Relaxed structures: Pb3SeTe2

In Pb3SeTe2, every Pb atom was replaced by Cd or Sn. Each began in the structure of Pb3SeTe2, and the atoms and the lattice relaxed within its symmetry.

Pb3SeTe2 (P-3m1), relaxed in optPBE-vdW (VASP):
{"group": "P-3m1", "cell": {"a": 4.583, "c": 11.225}, "sites": [["Pb", "1b", 0, 0, 0.5], ["Pb", "2d", "1/3", "2/3", 0.1527], ["Se", "1a", 0, 0, 0], ["Te", "2d", "1/3", "2/3", 0.6734]]}

Pb3SeTe2 (P-3m1), relaxed in SCAN (VASP):
{"group": "P-3m1", "cell": {"a": 4.514, "c": 11.048}, "sites": [["Pb", "1b", 0, 0, 0.5], ["Pb", "2d", "1/3", "2/3", 0.1524], ["Se", "1a", 0, 0, 0], ["Te", "2d", "1/3", "2/3", 0.6736]]}

Pb3SeTe2 (P-3m1), relaxed in AM05 (SIESTA):
{"group": "P-3m1", "cell": {"a": 4.514, "c": 11.047}, "sites": [["Pb", "1b", 0, 0, 0.5], ["Pb", "2d", "1/3", "2/3", 0.1532], ["Se", "1a", 0, 0, 0], ["Te", "2d", "1/3", "2/3", 0.673]]}

Cd3SeTe2 (P-3m1), unstable to distortion according to a learned potential, relaxed in SCAN (VASP):
{"group": "P-3m1", "cell": {"a": 4.17, "c": 10.409}, "sites": [["Cd", "1b", 0, 0, 0.5], ["Cd", "2d", "1/3", "2/3", 0.1515], ["Se", "1a", 0, 0, 0], ["Te", "2d", "1/3", "2/3", 0.6731]]}

Sn3SeTe2 (P-3m1), relaxed in optPBE-vdW (VASP):
{"group": "P-3m1", "cell": {"a": 4.484, "c": 10.968}, "sites": [["Se", "1a", 0, 0, 0], ["Sn", "1b", 0, 0, 0.5], ["Sn", "2d", "1/3", "2/3", 0.1523], ["Te", "2d", "1/3", "2/3", 0.6736]]}

Sn3SeTe2 (P-3m1), relaxed in SCAN (VASP):
{"group": "P-3m1", "cell": {"a": 4.407, "c": 10.774}, "sites": [["Se", "1a", 0, 0, 0], ["Sn", "1b", 0, 0, 0.5], ["Sn", "2d", "1/3", "2/3", 0.1525], ["Te", "2d", "1/3", "2/3", 0.6737]]}

Sn3SeTe2 (P-3m1), relaxed in AM05 (SIESTA):
{"group": "P-3m1", "cell": {"a": 4.409, "c": 10.762}, "sites": [["Se", "1a", 0, 0, 0], ["Sn", "1b", 0, 0, 0.5], ["Sn", "2d", "1/3", "2/3", 0.1528], ["Te", "2d", "1/3", "2/3", 0.6736]]}

Sn3SeTe2 (P-3m1), held on the lattice of Pb3SeTe2, relaxed in SCAN (VASP):
{"group": "P-3m1", "cell": {"a": 4.514, "c": 11.047}, "sites": [["Se", "1a", 0, 0, 0], ["Sn", "1b", 0, 0, 0.5], ["Sn", "2d", "1/3", "2/3", 0.1531], ["Te", "2d", "1/3", "2/3", 0.6735]]}
